Monoclinic Pt2GeCSe2 from first principles

This crystal was built from PtGeSe (Pca21) by replacing 50% of the Ge by C in an ordered pattern.

Structure relaxed by PBEsol in the program VASP. Also run on that structure: the hybrid PBE0@PBE (GPAW). Relaxed separately: the machine-learned potential PET-MAD-S 1.6.

Computing times, on virtual CPUs of a shared server
Method | k-points | One run
PBEsol (VASP) | 5×5×5 | not given
revTPSS (VASP) | 5×5×5 | not given
PBE0@PBE (GPAW) | 3×3×3 | 3.6 min on 6 CPUs
PET-MAD-S 1.6 | n/a | under 1 s on 1 CPU
One run is the wall time to compute the 12-atom cell from scratch, at fixed geometry with those k-points, plus any analysis of its bands, orbitals and charges, which differs between methods.

The PBE0@PBE k-mesh misses a band edge, which was reached by a step of 0.44 eV along the PBEsol bands. Spin-orbit coupling is left out of the properties listed below, though the crystal holds Pt. The formation energy's elemental references include diamond-cubic C.

data_Pt2GeCSe2
_symmetry_space_group_name_H-M 'P21'
_symmetry_Int_Tables_number 4
_cell_length_a 5.733
_cell_length_b 5.701
_cell_length_c 5.915
_cell_angle_alpha 90
_cell_angle_beta 93.39
_cell_angle_gamma 90
loop_
_atom_site_label
_atom_site_fract_x
_atom_site_fract_y
_atom_site_fract_z
Ge1 0.1236 0.8803 0.3876
C1 0.4019 0.3939 0.367
Se1 0.3951 0.1027 0.8321
Se2 0.8824 0.1083 0.1287
Pt1 0.4992 0.022 0.2958
Pt2 0.0446 0.4891 0.265

At 0 K, PET-MAD-S 1.6 finds no imaginary vibration at the zone centre. In PBEsol it is unstable against its elements.

Property | Method and value
Band gap (eV) | PBEsol gives 0.19, PBE0@PBE gives 1.17
Formation energy (eV/atom) | PBEsol gives 0.030, PET-MAD-S 1.6 gives 0.003
Volume per atom (Å³) | PBEsol gives 16.08, PET-MAD-S 1.6 gives 16.37
Bulk modulus (GPa) | PET-MAD-S 1.6 gives 146